CaCNBi (R3m)

This crystal was derived from CaCNAs (R3m; itself made from CaCN2 by substitution) by replacing As by Bi.

PBEsol: plane-wave DFT (VASP), gave the structure
RPBE+SOC: plane-wave DFT (our DFT code), relaxed for itself

Computing times, on virtual CPUs of a shared Intel Xeon (Granite Rapids) server
Method | k-points | One run
PBEsol (VASP) | 9×9×9 | not given
RPBE+SOC (our DFT code) | 9×9×9 | 2.6 min on 2 CPUs
One run is the wall time to compute the 4-atom cell from scratch, at fixed geometry with those k-points, plus any analysis of its bands, orbitals and charges, which differs between methods.

A machine-learned potential finds that this structure, once disturbed, distorts and gains at least 111 meV per atom. The formation energy's elemental references include diamond-cubic C.

The crystal is trigonal (R3m). Its primitive cell in JSON:
{"lattice_angstrom": [[-4.2814, 0.0, 0.0], [2.1407, -3.7078, 0.0], [2.1407, 1.2359, 5.8087]], "species": ["C", "N", "Ca", "Bi"], "fractional": [[0.057, 0.5285, 0.5855], [0.1991, 0.5996, 0.7987], [0.9221, 0.9611, 0.8832], [0.8218, 0.4109, 0.2326]]}

Property | Method and value
Band gap (eV) | PBEsol gives 0.00, RPBE+SOC gives 0.77
Formation energy (eV/atom) | PBEsol gives 0.082
Volume per atom (Å³) | PBEsol gives 23.05, RPBE+SOC gives 33.17

It has no band gap in PBEsol. mBJ in the program VASP has no result, as it failed a test of convergence. The machine-learned potential MACE-MPA-0 has no result, as it relaxes the crystal to another structure.

At 0 K, PBEsol in our DFT code finds a vibration that is very soft or unstable. In PBEsol it is unstable against its elements.